Relaxed structures: GeSi5

In GeSi5, every Ge atom was replaced by C or Sn. Each began in the structure of GeSi5, and the atoms and the lattice relaxed within its symmetry.

GeSi5 (P2/c), relaxed in r2SCAN:
{"group": "P2/c", "cell": {"a": 5.477, "b": 5.477, "c": 8.659, "beta": 108.43}, "sites": [["Ge", "2f", 0.5, 0.1235, 0.75], ["Si", "2e", 0, 0.3736, 0.25], ["Si", "4g", 0.1629, 0.1282, 0.0815], ["Si", "4g", 0.3309, 0.3782, 0.9174]]}

CSi5 (P2/c), relaxed in r2SCAN:
{"group": "P2/c", "cell": {"a": 5.095, "b": 5.09, "c": 7.971, "beta": 108.55}, "sites": [["C", "2f", 0.5, 0.1406, 0.75], ["Si", "2e", 0, 0.3876, 0.25], ["Si", "4g", 0.2048, 0.0922, 0.0989], ["Si", "4g", 0.3597, 0.3438, 0.9097]]}

CSi5 (P2/c), relaxed in PBEsol:
{"group": "P2/c", "cell": {"a": 5.081, "b": 5.078, "c": 7.95, "beta": 108.6}, "sites": [["C", "2f", 0.5, 0.1422, 0.75], ["Si", "2e", 0, 0.3878, 0.25], ["Si", "4g", 0.2062, 0.0903, 0.0999], ["Si", "4g", 0.3607, 0.3426, 0.9103]]}

SnSi5 (P2/c), relaxed in PBEsol:
{"group": "P2/c", "cell": {"a": 5.611, "b": 5.613, "c": 8.858, "beta": 108.39}, "sites": [["Si", "2e", 0, 0.3672, 0.25], ["Si", "4g", 0.1478, 0.1412, 0.074], ["Si", "4g", 0.3218, 0.3908, 0.9189], ["Sn", "2f", 0.5, 0.1153, 0.75]]}

SnSi5 (P2/c), held on the lattice of GeSi5, relaxed in r2SCAN:
{"group": "P2/c", "cell": {"a": 5.477, "b": 5.477, "c": 8.659, "beta": 108.43}, "sites": [["Si", "2e", 0, 0.3665, 0.25], ["Si", "4g", 0.1471, 0.1422, 0.0731], ["Si", "4g", 0.3219, 0.3914, 0.9187], ["Sn", "2f", 0.5, 0.1142, 0.75]]}

SnSi5 (P2/c), held on the lattice of GeSi5, relaxed in PBEsol:
{"group": "P2/c", "cell": {"a": 5.468, "b": 5.468, "c": 8.645, "beta": 108.43}, "sites": [["Si", "2e", 0, 0.366, 0.25], ["Si", "4g", 0.1461, 0.1435, 0.072], ["Si", "4g", 0.3221, 0.3918, 0.9179], ["Sn", "2f", 0.5, 0.1121, 0.75]]}
